Computed properties of Cs5KBi2 (P-6m2)

The starting structure is a calculated one from the Open Quantum Materials Database.

Method
Structure relaxed by r2SCAN in the program VASP. Also run on that structure: the hybrid HSE06 (VASP). Relaxed separately: PBEsol (VASP) and the machine-learned potential SevenNet-0.

Computing times, on virtual CPUs of a shared Intel Xeon server
Method | k-points | One run
r2SCAN (VASP) | 6×6×3 | not given
r2SCAN (GPAW) | 6×6×3 | 2.4 min on 8 CPUs
PBEsol (VASP) | 6×6×3 | not given
LAK (VASP) | 6×6×3 | not given
HSE06 (VASP) | 4×4×2 | not given
SevenNet-0 | n/a | under 1 s on 1 CPU
One run is the wall time to compute the 8-atom cell from scratch, at fixed geometry with those k-points, plus any analysis of its bands, orbitals and charges, which differs between methods.

Spin-orbit coupling is left out of the properties listed below, though the crystal holds Bi. The density of states is a broadened average over interpolated bands, and can be 20% or more from the value at the Fermi level itself.

Structure
Hexagonal, P-6m2 (No. 187), with a = 6.578 Å, c = 12.057 Å
K 1b (0, 0, 1/2)
Cs 1a (0, 0, 0), 2h (1/3, 2/3, 0.3337), 2i (2/3, 1/3, 0.1654)
Bi 1c (1/3, 2/3, 0), 1f (2/3, 1/3, 1/2)

Properties
Band gap (eV): r2SCAN gives 0.11, HSE06 gives 0.24, PBEsol gives 0.00
Formation energy (eV/atom): r2SCAN gives −0.500, PBEsol gives −0.382, SevenNet-0 gives −0.369
Volume per atom (Å³): r2SCAN gives 56.47, PBEsol gives 53.54, SevenNet-0 gives 55.78
Bulk modulus (GPa): SevenNet-0 gives 11
Density of states at E_F (states/eV per atom): PBEsol gives 0.36

BEEF-vdW in the program VASP disagrees on the volume per atom, giving 61.40 Å³.

Stability
At 0 K, SevenNet-0 finds a vibration that is very soft or unstable.